Sb2GaAs3 (Imm2)

This crystal was built from In2GaAs3 (Imm2; itself made from InAs by substitution) by replacing In by Sb.

The geometry is from PBEsol (VASP, 450 eV cutoff) under symmetry constraints.

Computing times, on virtual CPUs of a shared server
Method | k-points | One run
PBEsol (VASP) | 9×9×9 | 5.3 min on 1 CPU
One run is the wall time to compute the 6-atom cell from scratch, at fixed geometry with those k-points, plus any analysis of its bands, orbitals and charges, which differs between methods.

The cell's proportions changed by 85% as it relaxed.

The crystal is orthorhombic (Imm2). Its primitive cell in extended XYZ format, in Å:
6
Lattice="-4.018 0 0 0 0 -4.2228 2.009 -8.2617 -2.1114" pbc="T T T"
Ga 0 0 -3.323
As 0 -2.589 -3.881
As -2.009 -5.673 -1.77
As -2.009 0 -1.818
Sb -2.009 -2.748 -1.466
Sb 0 -5.513 -3.577

Ga has 4 As at 2.51 to 2.65 Å; Sb has 6 As at 2.71 to 3.15 Å.

Formation energy (eV/atom): PBEsol gives 0.006
Volume per atom (Å³): PBEsol gives 23.36

It has no band gap in PBEsol. Local-orbital PBE in the program CP2K has no result, as it relaxes the crystal to another structure. The machine-learned potential PET-OMat-S has no result, as it relaxes the crystal to another structure.